Relaxed structures: NaAgN2O4

Films of NaAgN2O4 were cut with (010) or (100) faces. Each has the bulk's composition, and bare surfaces. The in-plane lattice was held at the bulk's, and all atoms relaxed.

NaAgN2O4 (Fdd2), relaxed in HSE06 (VASP) (doubtful: it relaxed to a cell whose proportions differ from the given one's by over 8%):
{"group": "Fdd2", "cell": {"a": 8.213, "b": 10.907, "c": 10.647}, "sites": [["Ag", "8a", 0, 0, 0.5036], ["N", "8a", 0, 0, 0.2374], ["N", "8a", 0, 0, 0.7099], ["Na", "8a", 0, 0, 0.991], ["O", "16b", 0.0407, 0.408, 0.2714], ["O", "16b", 0.0536, 0.0872, 0.3012]]}

The (010) surface of NaAgN2O4 (Fdd2), 8.3 Å film, relaxed in r2SCAN (VASP):
24
Lattice="6.4615 -0.1414 0 -2.0777 6.12 0 0 0 20.6305" pbc="T T F"
O 1.307 1.195 6.545
O 3.923 4.173 6.568
Ag -0.917 3.057 7.385
N 0.817 1.775 7.528
N 3.147 4.498 7.509
Na 3.13 0.044 7.708
O 3.475 4.051 8.641
O 1.36 1.549 8.657
O 4.582 0.976 9.281
O 0.388 4.59 9.274
N 4.145 1.557 10.315
Na 2.067 3.081 10.315
N -0.289 4.808 10.315
Ag -2.074 6.117 10.315
O 4.831 1.315 11.349
O 0.123 4.228 11.357
O 1.565 1.447 11.99
O 3.316 4.216 11.974
Na 5.283 2.98 12.923
N 1.04 1.624 13.122
N 2.937 4.665 13.103
Ag 1.193 5.934 13.246
O 1.583 0.982 14.063
O 3.637 4.373 14.085

The (010) surface of NaAgN2O4 (Fdd2), 8.3 Å film, relaxed in PBEsol (VASP):
24
Lattice="6.5053 0.0001 0 -1.9559 6.2043 0 0 0 20.6305" pbc="T T F"
O 1.38 1.314 6.515
O 4.124 4.433 6.551
Ag -0.79 3.171 7.245
N 0.858 1.895 7.485
N 3.289 4.651 7.483
Na 3.156 0.103 7.701
O 1.342 1.663 8.635
O 3.564 4.116 8.583
O 4.615 0.958 9.32
O 0.475 4.757 9.283
N 4.257 1.649 10.315
Na 2.156 3.189 10.315
N -0.224 4.935 10.315
Ag -1.936 6.19 10.315
O 5.024 1.515 11.311
O 0.156 4.321 11.348
O 1.695 1.567 12.048
O 3.367 4.424 11.995
Na 5.4 3.163 12.93
N 1.103 1.669 13.148
N 3 4.816 13.145
Ag 1.287 6.004 13.386
O 1.562 0.938 14.08
O 3.711 4.493 14.115

The (010) surface of NaAgN2O4 (Fdd2), 8.3 Å film, relaxed in HSE06 (VASP):
24
Lattice="6.7204 0.1622 0 -1.866 6.4582 0 0 0 20.6305" pbc="T T F"
O 1.514 1.422 6.554
O 4.329 4.789 6.573
Ag -0.755 3.304 7.193
N 0.978 2.025 7.485
N 3.498 4.928 7.502
Na 3.255 0.214 7.807
O 3.759 4.315 8.55
O 1.448 1.846 8.633
O 4.758 1.107 9.348
O 0.667 5.062 9.328
N 4.443 1.832 10.315
Na 2.321 3.388 10.315
N -0.084 5.151 10.315
Ag -1.855 6.45 10.315
O 5.229 1.75 11.282
O 0.227 4.462 11.303
O 3.529 4.684 11.997
O 1.869 1.738 12.081
Na 5.629 3.452 12.824
N 1.206 1.802 13.129
N 3.217 5.078 13.146
Ag 1.477 6.347 13.437
O 1.589 1.051 14.057
O 3.954 4.748 14.077

The (100) surface of NaAgN2O4 (Fdd2), 9.6 Å film, relaxed in r2SCAN (VASP):
40
Lattice="7.6425 0.0531 0 -0.3604 7.6341 0 0 0 21.4732" pbc="T T F"
O 6.668 1.759 6.695
O 1.07 6.606 6.667
N 5.412 1.921 6.854
N 1.369 5.401 6.882
Ag -0.112 3.799 7.043
O 5.073 3.106 7.06
O 2.583 5.16 7.102
Na 3.361 7.487 7.19
Ag -0.004 0.082 8.408
O 5.178 6.794 8.454
O 2.744 1.379 8.625
N 1.517 1.598 8.832
Na 3.549 3.785 8.795
N 5.423 5.602 8.827
O 1.22 2.791 9.105
O 6.641 5.392 9.055
O 2.712 5.547 10.202
O 5.133 2.838 10.316
Ag 3.893 0.102 10.737
N 5.389 1.681 10.737
Na 7.414 3.819 10.737
N 1.576 5.67 10.737
O 6.558 1.489 11.158
O 1.391 6.798 11.271
O 1.384 3.079 12.418
O 6.362 5.212 12.369
N 1.659 1.875 12.646
N 5.154 5.445 12.641
Na 7.229 7.592 12.678
O 4.869 6.658 12.848
O 2.863 1.694 13.019
Ag 3.723 3.844 13.065
Na 3.293 7.551 14.283
O 6.828 1.443 14.414
Ag 7.441 3.938 14.43
O 1.011 6.649 14.371
N 5.627 1.718 14.62
N 1.317 5.45 14.591
O 5.397 2.963 14.778
O 2.537 5.216 14.806
